Relaxed structures: TiCo6Ge3Si3

Biaxial strain was applied to TiCo6Ge3Si3 in the (0001) plane. Positive strain is tensile. The atoms and the rest of the lattice relaxed, so that the only stress is the imposed one.

TiCo6Ge3Si3 (P3m1), spin-polarized, relaxed in PBEsol (our DFT code):
{"group": "P3m1", "cell": {"a": 4.886, "c": 7.506}, "sites": [["Co", "3d", 0.502, 0.004, 0.2504], ["Co", "3d", 0.502, 0.004, 0.7524], ["Ge", "1a", 0, 0, 0.6593], ["Ge", "1b", "1/3", "2/3", 0.001], ["Ge", "1b", "1/3", "2/3", 0.5006], ["Si", "1a", 0, 0, 0.3307], ["Si", "1c", "2/3", "1/3", 0.0009], ["Si", "1c", "2/3", "1/3", 0.5005], ["Ti", "1a", 0, 0, 0.9985]]}

TiCo6Ge3Si3 (P3m1), -1% biaxial strain in the (0001) plane, spin-polarized, relaxed in PBE (VASP):
{"group": "P3m1", "cell": {"a": 4.902, "c": 7.617}, "sites": [["Co", "3d", 0.5021, 0.0042, 0.2506], ["Co", "3d", 0.5021, 0.0042, 0.7524], ["Ge", "1a", 0, 0, 0.6581], ["Ge", "1b", "1/3", "2/3", 0.0011], ["Ge", "1b", "1/3", "2/3", 0.5007], ["Si", "1a", 0, 0, 0.3308], ["Si", "1c", "2/3", "1/3", 0.001], ["Si", "1c", "2/3", "1/3", 0.5006], ["Ti", "1a", 0, 0, 0.9986]]}

TiCo6Ge3Si3 (P3m1), -1% biaxial strain in the (0001) plane, spin-polarized, relaxed in PBEsol (our DFT code):
{"group": "P3m1", "cell": {"a": 4.837, "c": 7.548}, "sites": [["Co", "3d", 0.5018, 0.0036, 0.2504], ["Co", "3d", 0.5018, 0.0037, 0.7525], ["Ge", "1a", 0, 0, 0.6591], ["Ge", "1b", "1/3", "2/3", 0.0011], ["Ge", "1b", "1/3", "2/3", 0.5006], ["Si", "1a", 0, 0, 0.3308], ["Si", "1c", "2/3", "1/3", 0.001], ["Si", "1c", "2/3", "1/3", 0.5004], ["Ti", "1a", 0, 0, 0.9985]]}

TiCo6Ge3Si3 (P3m1), -2% biaxial strain in the (0001) plane, spin-polarized, relaxed in PBE (VASP):
{"group": "P3m1", "cell": {"a": 4.853, "c": 7.659}, "sites": [["Co", "3d", 0.5019, 0.0038, 0.2505], ["Co", "3d", 0.5019, 0.0038, 0.7526], ["Ge", "1a", 0, 0, 0.658], ["Ge", "1b", "1/3", "2/3", 0.0012], ["Ge", "1b", "1/3", "2/3", 0.5006], ["Si", "1a", 0, 0, 0.3308], ["Si", "1c", "2/3", "1/3", 0.001], ["Si", "1c", "2/3", "1/3", 0.5004], ["Ti", "1a", 0, 0, 0.9987]]}

TiCo6Ge3Si3 (P3m1), -2% biaxial strain in the (0001) plane, spin-polarized, relaxed in PBEsol (our DFT code):
{"group": "P3m1", "cell": {"a": 4.788, "c": 7.59}, "sites": [["Co", "3d", 0.5016, 0.0033, 0.2503], ["Co", "3d", 0.5017, 0.0033, 0.7526], ["Ge", "1a", 0, 0, 0.659], ["Ge", "1b", "1/3", "2/3", 0.0011], ["Ge", "1b", "1/3", "2/3", 0.5005], ["Si", "1a", 0, 0, 0.3308], ["Si", "1c", "2/3", "1/3", 0.001], ["Si", "1c", "2/3", "1/3", 0.5003], ["Ti", "1a", 0, 0, 0.9985]]}

TiCo6Ge3Si3 (P3m1), -3% biaxial strain in the (0001) plane, spin-polarized, relaxed in PBE (VASP):
{"group": "P3m1", "cell": {"a": 4.803, "c": 7.7}, "sites": [["Co", "3d", 0.5017, 0.0034, 0.2504], ["Co", "3d", 0.5017, 0.0035, 0.7527], ["Ge", "1a", 0, 0, 0.658], ["Ge", "1b", "1/3", "2/3", 0.0012], ["Ge", "1b", "1/3", "2/3", 0.5005], ["Si", "1a", 0, 0, 0.3307], ["Si", "1c", "2/3", "1/3", 0.0011], ["Si", "1c", "2/3", "1/3", 0.5003], ["Ti", "1a", 0, 0, 0.9987]]}

TiCo6Ge3Si3 (P3m1), -3% biaxial strain in the (0001) plane, spin-polarized, relaxed in PBEsol (our DFT code):
{"group": "P3m1", "cell": {"a": 4.739, "c": 7.632}, "sites": [["Co", "3d", 0.5015, 0.003, 0.2502], ["Co", "3d", 0.5015, 0.003, 0.7528], ["Ge", "1a", 0, 0, 0.6588], ["Ge", "1b", "1/3", "2/3", 0.0012], ["Ge", "1b", "1/3", "2/3", 0.5004], ["Si", "1a", 0, 0, 0.3308], ["Si", "1c", "2/3", "1/3", 0.0011], ["Si", "1c", "2/3", "1/3", 0.5002], ["Ti", "1a", 0, 0, 0.9985]]}

TiCo6Ge3Si3 (P3m1), -3% biaxial strain in the (0001) plane, other dimensions held, spin-polarized, relaxed in PBE (VASP):
{"group": "P3m1", "cell": {"a": 4.803, "c": 7.574}, "sites": [["Co", "3d", 0.5018, 0.0037, 0.2504], ["Co", "3d", 0.5018, 0.0037, 0.7527], ["Ge", "1a", 0, 0, 0.6575], ["Ge", "1b", "1/3", "2/3", 0.0012], ["Ge", "1b", "1/3", "2/3", 0.5006], ["Si", "1a", 0, 0, 0.3312], ["Si", "1c", "2/3", "1/3", 0.0011], ["Si", "1c", "2/3", "1/3", 0.5005], ["Ti", "1a", 0, 0, 0.9985]]}

TiCo6Ge3Si3 (P3m1), -3% biaxial strain in the (0001) plane, other dimensions held, spin-polarized, relaxed in PBEsol (our DFT code):
{"group": "P3m1", "cell": {"a": 4.739, "c": 7.506}, "sites": [["Co", "3d", 0.5016, 0.0032, 0.2502], ["Co", "3d", 0.5016, 0.0032, 0.7528], ["Ge", "1a", 0, 0, 0.6584], ["Ge", "1b", "1/3", "2/3", 0.0012], ["Ge", "1b", "1/3", "2/3", 0.5005], ["Si", "1a", 0, 0, 0.3312], ["Si", "1c", "2/3", "1/3", 0.0011], ["Si", "1c", "2/3", "1/3", 0.5004], ["Ti", "1a", 0, 0, 0.9984]]}
